Relaxed structures: ZnCdSeTe

Biaxial strain was applied to ZnCdSeTe in the (11-20) plane. Positive strain is tensile. The atoms and the rest of the lattice relaxed, so that the only stress is the imposed one.

ZnCdSeTe (P3m1), relaxed in PBEsol (VASP):
{"group": "P3m1", "cell": {"a": 4.283, "c": 21.23}, "sites": [["Cd", "1a", 0, 0, 0.8406], ["Cd", "1c", "2/3", "1/3", 0.007], ["Cd", "1c", "2/3", "1/3", 0.6528], ["Se", "1a", 0, 0, 0.2968], ["Se", "1a", 0, 0, 0.6098], ["Se", "1a", 0, 0, 0.9638], ["Te", "1c", "2/3", "1/3", 0.1391], ["Te", "1c", "2/3", "1/3", 0.4529], ["Te", "1c", "2/3", "1/3", 0.7844], ["Zn", "1a", 0, 0, 0.1813], ["Zn", "1a", 0, 0, 0.4947], ["Zn", "1c", "2/3", "1/3", 0.3287]]}

ZnCdSeTe (P3m1), -1% biaxial strain in the (11-20) plane, relaxed in PBEsol (VASP):
{"group": "Cm", "cell": {"a": 7.345, "b": 4.326, "c": 21.018, "beta": 90.0}, "sites": [["Cd", "2a", 0.1677, 0.5, 0.0066], ["Cd", "2a", 0.1679, 0.5, 0.6524], ["Cd", "2a", 0.4987, 0.5, 0.8403], ["Se", "2a", 0.0028, 0, 0.2972], ["Se", "2a", 0.004, 0, 0.9642], ["Se", "2a", 0.0041, 0, 0.6102], ["Te", "2a", 0.1619, 0.5, 0.7846], ["Te", "2a", 0.163, 0.5, 0.1393], ["Te", "2a", 0.1634, 0.5, 0.4531], ["Zn", "2a", 0.1682, 0.5, 0.3284], ["Zn", "2a", 0.499, 0.5, 0.181], ["Zn", "2a", 0.4993, 0.5, 0.4944]]}

ZnCdSeTe (P3m1), +1% biaxial strain in the (11-20) plane, relaxed in PBEsol (VASP):
{"group": "Cm", "cell": {"a": 7.493, "b": 4.243, "c": 21.443, "beta": 90.0}, "sites": [["Cd", "2a", 0.3337, 0, 0.3469], ["Cd", "2a", 0.3337, 0, 0.9927], ["Cd", "2a", 0.4999, 0.5, 0.1591], ["Se", "2a", 0.0022, 0, 0.7036], ["Se", "2a", 0.003, 0, 0.3905], ["Se", "2a", 0.0031, 0, 0.0365], ["Te", "2a", 0.3299, 0, 0.2158], ["Te", "2a", 0.3304, 0, 0.8612], ["Te", "2a", 0.3306, 0, 0.5474], ["Zn", "2a", 0.3346, 0, 0.671], ["Zn", "2a", 0.4994, 0.5, 0.8185], ["Zn", "2a", 0.4996, 0.5, 0.5051]]}

ZnCdSeTe (P3m1), +2% biaxial strain in the (11-20) plane, relaxed in PBEsol (VASP):
{"group": "Cm", "cell": {"a": 7.567, "b": 4.204, "c": 21.655, "beta": 90.0}, "sites": [["Cd", "2a", 0.0007, 0, 0.1586], ["Cd", "2a", 0.3333, 0, 0.347], ["Cd", "2a", 0.3334, 0, 0.9922], ["Se", "2a", 0.0043, 0, 0.704], ["Se", "2a", 0.0052, 0, 0.3909], ["Se", "2a", 0.0053, 0, 0.0367], ["Te", "2a", 0.3274, 0, 0.2159], ["Te", "2a", 0.3277, 0, 0.8613], ["Te", "2a", 0.3282, 0, 0.5476], ["Zn", "2a", 0.3361, 0, 0.6709], ["Zn", "2a", 0.4988, 0.5, 0.8182], ["Zn", "2a", 0.4994, 0.5, 0.505]]}

ZnCdSeTe (P3m1), +2% biaxial strain in the (11-20) plane, other dimensions held, relaxed in PBEsol (VASP):
{"group": "Cm", "cell": {"a": 7.567, "b": 4.283, "c": 21.655, "beta": 90.0}, "sites": [["Cd", "2a", 0.0004, 0, 0.1593], ["Cd", "2a", 0.3334, 0, 0.347], ["Cd", "2a", 0.3335, 0, 0.9929], ["Se", "2a", 0.0021, 0, 0.7039], ["Se", "2a", 0.0027, 0, 0.3903], ["Se", "2a", 0.0028, 0, 0.0366], ["Te", "2a", 0.3303, 0, 0.2154], ["Te", "2a", 0.3304, 0, 0.8613], ["Te", "2a", 0.3307, 0, 0.5471], ["Zn", "2a", 0.3349, 0, 0.6709], ["Zn", "2a", 0.4992, 0.5, 0.8186], ["Zn", "2a", 0.4996, 0.5, 0.5049]]}
